Crystal record: Ge5Se5S (Cm)

This crystal was built from Ge5Se6 (C2/m) by replacing 16.7% of the Se by S in an ordered pattern.

The geometry is from PBEsol (GPAW, 400 eV cutoff) under symmetry constraints. Single-point runs followed with the hybrid HSE06 (VASP). Values from the machine-learned potential PET-OMat-S follow a separate relaxation.

Computing times, on virtual CPUs of a shared Intel Xeon server
Method | k-points | One run
PBEsol (GPAW) | 6×6×5 | 2.8 min on 2 CPUs
r2SCAN (VASP) | 6×6×5 | not given
HSE06 (VASP) | 6×6×6 | not given
PET-OMat-S | n/a | under 1 s on 1 CPU
One run is the wall time to compute the 11-atom cell from scratch, at fixed geometry with those k-points, plus any analysis of its bands, orbitals and charges, which differs between methods. HSE06 (VASP) takes its exact exchange from every second k-point along each axis.

The formation energy's elemental references include the S8 molecule. HSE06 tends to make a metal's bands too wide and its moments too large, so a GGA is often nearer to measurement. The density of states is a broadened average over interpolated bands, and can be 20% or more from the value at the Fermi level itself.

Method | Formation energy (eV/atom) | Volume per atom (Å³) | Density of states within 0.4 eV of E_F (states/eV per atom)
PBEsol | −0.243 | 21.45 | 0.39
HSE06 | n/a | n/a | 0.32
PET-OMat-S | −0.202 | 23.46 | n/a

It has no band gap in PBEsol, and the states at the Fermi level are mainly Se p and Ge s. It has none in HSE06 either.

At 0 K, PET-OMat-S finds almost no stiffness against one strain.

The crystal is monoclinic, Cm (No. 8), with a = 6.601 Å, b = 11.379 Å, c = 6.677 Å, β = 109.8°. Its sites are Ge 2a (0.003, 0, 0.002), 4b (0.499, 0.1727, 0.002), 4b (0.011, 0.1558, 0.514); S 2a (0.229, 0, 0.750); Se 2a (0.752, 0, 0.246), 4b (0.249, 0.1668, 0.243), 4b (0.249, 0.3336, 0.741).